Relaxed structures: SrLa2P2N6

One point defect at a time was put into SrLa2P2N6: N vacancy (site 3 of 3); P vacancy; La vacancy. The perfect cell has 33 atoms. Its lattice was held, and the atoms relaxed.

SrLa2P2N6 (P-1), relaxed in r2SCAN:
{"group": "P-1", "cell": {"a": 5.833, "b": 6.015, "c": 6.033, "alpha": 61.0, "beta": 79.41, "gamma": 66.07}, "sites": [["La", "2i", 0.2454, 0.5365, 0.7231], ["N", "2i", 0.1857, 0.2053, 0.1586], ["N", "2i", 0.2962, 0.4995, 0.3183], ["N", "2i", 0.3334, 0.9686, 0.6544], ["P", "2i", 0.3507, 0.1991, 0.3475], ["Sr", "1a", 0, 0, 0]]}

SrLa2P2N6 (P-1), relaxed in PBEsol:
{"group": "P-1", "cell": {"a": 5.717, "b": 6.026, "c": 6.04, "alpha": 60.93, "beta": 79.44, "gamma": 66.16}, "sites": [["La", "2i", 0.2375, 0.5444, 0.7162], ["N", "2i", 0.1939, 0.2107, 0.143], ["N", "2i", 0.2966, 0.5005, 0.3166], ["N", "2i", 0.3219, 0.9713, 0.6457], ["P", "2i", 0.355, 0.2008, 0.341], ["Sr", "1a", 0, 0, 0]]}

SrLa2P2N6 (P-1), relaxed in r2SCAN+D4:
{"group": "P-1", "cell": {"a": 5.812, "b": 5.98, "c": 6.021, "alpha": 61.12, "beta": 79.38, "gamma": 65.87}, "sites": [["La", "2i", 0.2451, 0.5355, 0.7225], ["N", "2i", 0.187, 0.2044, 0.1574], ["N", "2i", 0.2965, 0.5016, 0.3162], ["N", "2i", 0.3315, 0.9713, 0.6535], ["P", "2i", 0.3514, 0.1994, 0.3462], ["Sr", "1a", 0, 0, 0]]}

A neutral N vacancy (site 3 of 3) in SrLa2P2N6 (P-1), 33-atom cell, spin-polarized, relaxed in r2SCAN:
32
Lattice="4.0253 -2.8525 -5.6157 -4.848 3.1549 -4.9017 8.5665 5.0184 -0.3077" pbc="T T T"
P 4.927 3.248 -8.9
N 4.113 1.86 -8.624
La 1.755 2.63 -8.631
P 3.967 4.835 -7.455
N 5.421 3.963 -7.412
P 9.536 4.12 -7.267
N 4.267 6.374 -7.049
N 1.273 0.741 -6.847
La 3.895 0.322 -6.727
N 2.712 4.152 -6.661
La -1.62 1.096 -6.635
N 5.998 -0.992 -6.197
Sr 6.869 2.386 -5.924
Sr 3.864 8.06 -5.049
Sr 0.775 3.189 -4.926
N 4.788 1.484 -4.607
N 2.019 6.011 -4.413
N -0.993 1.597 -4.327
La 3.915 4.294 -4.303
N 8.581 1.34 -4.202
N 3.397 -0.801 -4.068
La 0.713 -0.429 -4.051
N 6.43 4.314 -4.052
P 3.731 0.733 -3.639
P 6.598 5.873 -3.591
N 2.314 1.647 -3.371
N 5.069 6.545 -3.294
N 4.189 0.823 -1.998
N 3.709 3.492 -1.969
P 2.975 2.049 -1.811
La 6.141 3.067 -1.848
N -1.508 1.019 -1.654

A neutral N vacancy (site 3 of 3) in SrLa2P2N6 (P-1), 33-atom cell, spin-polarized, relaxed in PBEsol:
32
Lattice="3.9258 -2.834 -5.6112 -4.7455 3.1397 -4.9129 8.4274 5.0726 -0.2995" pbc="T T T"
P 4.849 3.273 -8.874
N 4.025 1.895 -8.543
La 1.694 2.717 -8.55
P 3.918 4.901 -7.459
N 5.379 4.034 -7.412
P 9.347 4.153 -7.258
N 4.221 6.454 -7.08
N 1.206 0.737 -6.904
La 3.789 0.308 -6.714
La -1.55 1.081 -6.695
N 2.662 4.227 -6.652
N 5.914 -0.947 -6.121
Sr 6.731 2.399 -5.927
Sr 0.706 3.261 -4.884
Sr -4.485 3.037 -4.759
N 4.636 1.545 -4.664
N -1.014 1.599 -4.388
N 2.018 5.976 -4.414
La 3.865 4.285 -4.317
N 8.408 1.385 -4.19
N 3.303 -0.777 -4.1
N 6.361 4.324 -4.074
La 0.686 -0.412 -4.042
P 3.623 0.768 -3.663
P 6.487 5.894 -3.613
N 2.207 1.668 -3.33
N 4.948 6.528 -3.279
N 4.141 0.822 -2.031
N 3.676 3.511 -1.979
P 2.942 2.067 -1.788
La 6.086 3.179 -1.798
N -1.45 0.974 -1.677

A neutral N vacancy (site 3 of 3) in SrLa2P2N6 (P-1), 33-atom cell, spin-polarized, relaxed in r2SCAN+D4:
32
Lattice="4.0074 -2.8251 -5.608 -4.8306 3.1287 -4.9001 8.5431 4.9895 -0.3065" pbc="T T T"
P 4.917 3.233 -8.89
N 4.095 1.851 -8.62
La 1.744 2.621 -8.615
N 5.409 3.941 -7.401
P 3.958 4.815 -7.447
P 9.499 4.095 -7.249
N 4.261 6.349 -7.035
N 1.262 0.744 -6.831
La 3.881 0.316 -6.733
N 2.701 4.131 -6.662
La -1.609 1.096 -6.63
N 5.987 -0.982 -6.178
Sr 6.844 2.372 -5.919
Sr 3.875 8.004 -5.037
Sr 0.776 3.171 -4.93
N 4.753 1.489 -4.618
N 2.027 5.966 -4.407
N -1 1.605 -4.32
La 3.908 4.247 -4.306
N 8.562 1.359 -4.198
N 3.373 -0.802 -4.077
N 6.419 4.282 -4.06
La 0.702 -0.434 -4.046
P 3.707 0.73 -3.647
P 6.577 5.838 -3.59
N 2.295 1.643 -3.36
N 5.046 6.496 -3.281
N 4.178 0.803 -2.009
N 3.708 3.472 -1.964
P 2.973 2.032 -1.804
La 6.132 3.081 -1.829
N -1.503 0.994 -1.653

A neutral P vacancy in SrLa2P2N6 (P-1), 33-atom cell, spin-polarized, relaxed in r2SCAN:
32
Lattice="4.0253 -2.8525 -5.6157 -4.848 3.1549 -4.9017 8.5665 5.0184 -0.3077" pbc="T T T"
N 6.144 3.952 -9.868
N 4.38 1.983 -9.076
P 4.953 3.48 -8.901
N 3.618 4.571 -8.88
La 1.756 2.731 -8.566
La 4.238 0.222 -7.398
P 1.153 -0.695 -7.244
N 5.283 3.813 -7.246
P 3.925 4.843 -7.243
N 1.572 0.863 -7.083
La 6.973 5.705 -6.909
N 4.447 6.336 -6.91
N 8.598 3.886 -6.495
N 2.68 4.317 -6.371
N 6.217 -0.632 -5.961
Sr 6.872 2.291 -5.83
Sr 0.885 2.959 -5.182
Sr -4.406 3.201 -5.031
N 3.383 -0.308 -4.753
N -0.844 1.361 -4.403
La 3.696 4.868 -4.079
N 6.263 4.268 -3.953
La 0.847 -0.465 -3.874
N 3.626 -0.98 -3.823
P 6.635 5.817 -3.676
N 5.262 6.786 -3.536
N 1.767 1.523 -2.832
N 3.496 3.589 -2.173
N 4.388 1.126 -1.887
P 3.016 2.016 -1.833
N -1.502 1.121 -1.736
La 5.898 3.165 -1.667

A neutral P vacancy in SrLa2P2N6 (P-1), 33-atom cell, spin-polarized, relaxed in PBEsol:
32
Lattice="3.9258 -2.834 -5.6112 -4.7455 3.1397 -4.9129 8.4274 5.0726 -0.2995" pbc="T T T"
N 5.975 3.978 -9.983
N 4.271 2.002 -9.05
P 4.836 3.516 -8.945
N 3.494 4.599 -8.848
La 1.664 2.769 -8.547
La 4.143 0.268 -7.359
N 5.27 3.865 -7.309
P 1.13 -0.682 -7.215
P 3.887 4.852 -7.22
N 1.544 0.887 -7.094
La 6.881 5.773 -6.923
N 4.364 6.371 -6.892
N 8.476 3.965 -6.408
N 2.687 4.281 -6.304
N 6.1 -0.63 -5.95
Sr 6.772 2.344 -5.833
Sr 0.873 2.984 -5.154
Sr -4.318 3.181 -5.032
N 3.297 -0.293 -4.75
N -0.864 1.399 -4.456
La 3.621 4.9 -4.058
N 6.152 4.328 -3.978
N 3.531 -0.954 -3.8
La 0.799 -0.431 -3.834
P 6.507 5.888 -3.695
N 5.122 6.832 -3.489
N 1.733 1.553 -2.844
N 3.48 3.607 -2.15
N 4.369 1.128 -1.952
N -1.429 1.118 -1.768
P 2.99 2.026 -1.837
La 5.866 3.171 -1.733

A neutral P vacancy in SrLa2P2N6 (P-1), 33-atom cell, spin-polarized, relaxed in r2SCAN+D4:
32
Lattice="4.0074 -2.8251 -5.608 -4.8306 3.1287 -4.9001 8.5431 4.9895 -0.3065" pbc="T T T"
N 6.223 4.144 -9.726
N 4.768 1.943 -9.208
P 5.028 3.482 -8.872
N 3.602 4.444 -8.87
La 1.429 2.902 -8.461
La 4.228 0.312 -7.434
P 1.143 -0.683 -7.286
N 1.481 0.907 -7.193
N 5.229 3.729 -7.183
P 3.884 4.77 -7.235
La 6.943 5.652 -6.99
N 4.418 6.265 -6.926
N 8.593 3.849 -6.512
N 2.62 4.286 -6.376
N 6.199 -0.6 -5.904
Sr 6.868 2.263 -5.796
Sr 0.913 2.849 -5.166
Sr -4.331 3.198 -5.039
N 3.333 -0.182 -4.788
N -0.865 1.291 -4.454
La 3.628 4.823 -4.037
N 3.538 -0.907 -3.886
La 0.797 -0.514 -3.868
N 6.278 4.17 -3.871
P 6.619 5.739 -3.687
N 5.239 6.682 -3.561
N 1.731 1.514 -2.778
N 3.542 3.533 -2.122
N 4.359 1.046 -1.91
N -1.465 1.159 -1.765
P 3.007 1.98 -1.793
La 5.889 3.196 -1.561

A neutral La vacancy in SrLa2P2N6 (P-1), 33-atom cell, relaxed in r2SCAN:
32
Lattice="4.0253 -2.8525 -5.6157 -4.848 3.1549 -4.9017 8.5665 5.0184 -0.3077" pbc="T T T"
Sr -0.745 0.264 -10.238
N 6.063 3.621 -10.011
N 4.253 1.813 -9.397
La 1.809 2.609 -9.277
P 4.841 3.292 -9.048
N 3.599 4.479 -9.002
N 9.059 3.829 -8.716
N 1.752 1.057 -7.411
N 5.067 3.436 -7.381
P 3.799 4.559 -7.303
N 2.605 -1.602 -7.17
P 1.168 -0.378 -7.058
La 4.191 0.692 -7.126
N 4.073 6.044 -6.758
N 2.528 3.945 -6.486
N 9.008 4.47 -5.978
Sr 7.005 2.866 -5.824
Sr 0.572 2.426 -5.469
N 5.043 1.415 -4.774
N 3.542 -0.716 -4.134
La 3.503 4.409 -4.145
P 3.906 0.806 -3.822
N 6.066 4.272 -3.776
N 2.495 1.783 -3.661
La 1.171 -0.609 -3.377
P 6.362 5.726 -3.298
N -0.736 1.418 -3.103
N 4.248 1.013 -2.156
P 2.885 2.006 -2
La 5.954 2.818 -1.716
N 3.331 3.543 -1.744
N 1.762 1.462 -1.003

A neutral La vacancy in SrLa2P2N6 (P-1), 33-atom cell, relaxed in PBEsol:
32
Lattice="3.9258 -2.834 -5.6112 -4.7455 3.1397 -4.9129 8.4274 5.0726 -0.2995" pbc="T T T"
Sr -0.762 0.274 -10.235
N 5.941 3.66 -10.076
N 4.18 1.812 -9.4
La 1.756 2.613 -9.286
P 4.746 3.312 -9.074
N 3.491 4.479 -8.99
N 8.841 3.893 -8.679
N 1.69 1.091 -7.413
N 5.031 3.452 -7.412
P 3.761 4.573 -7.291
N 2.569 -1.562 -7.175
La 4.114 0.722 -7.133
P 1.12 -0.354 -7.039
N 4.012 6.087 -6.791
N 2.524 3.951 -6.418
N 8.842 4.546 -5.931
Sr 6.898 2.886 -5.809
Sr 0.572 2.46 -5.463
N 4.956 1.458 -4.815
N 3.46 -0.685 -4.165
La 3.424 4.434 -4.12
P 3.828 0.842 -3.847
N 5.975 4.317 -3.775
N 2.424 1.821 -3.648
La 1.114 -0.551 -3.357
P 6.251 5.78 -3.289
N -0.707 1.446 -3.089
N 4.207 1.021 -2.178
P 2.849 2.018 -1.987
La 5.878 2.842 -1.748
N 3.298 3.56 -1.727
N 1.734 1.462 -0.976

A neutral La vacancy in SrLa2P2N6 (P-1), 33-atom cell, relaxed in r2SCAN+D4:
32
Lattice="4.0074 -2.8251 -5.608 -4.8306 3.1287 -4.9001 8.5431 4.9895 -0.3065" pbc="T T T"
Sr -0.731 0.257 -10.232
N 6.047 3.608 -10.005
N 4.228 1.808 -9.404
La 1.796 2.606 -9.264
P 4.826 3.278 -9.047
N 9.024 3.806 -8.7
N 1.74 1.062 -7.405
N 5.054 3.403 -7.381
P 3.793 4.53 -7.291
N 2.594 -1.591 -7.159
La 4.173 0.702 -7.121
P 1.157 -0.369 -7.047
N 4.081 6.003 -6.728
N 2.521 3.912 -6.484
N 8.974 4.458 -5.967
Sr 6.986 2.861 -5.828
Sr 0.556 2.407 -5.456
N 5.012 1.431 -4.777
N 3.524 -0.71 -4.141
N 8.425 1.347 -4.09
La 3.503 4.367 -4.148
P 3.884 0.809 -3.825
N 6.061 4.235 -3.778
N 2.475 1.782 -3.65
La 1.164 -0.619 -3.372
P 6.349 5.686 -3.295
N -0.729 1.412 -3.097
N 4.235 1 -2.16
P 2.878 1.994 -1.992
La 5.935 2.807 -1.709
N 3.331 3.528 -1.736
N 1.761 1.451 -0.991
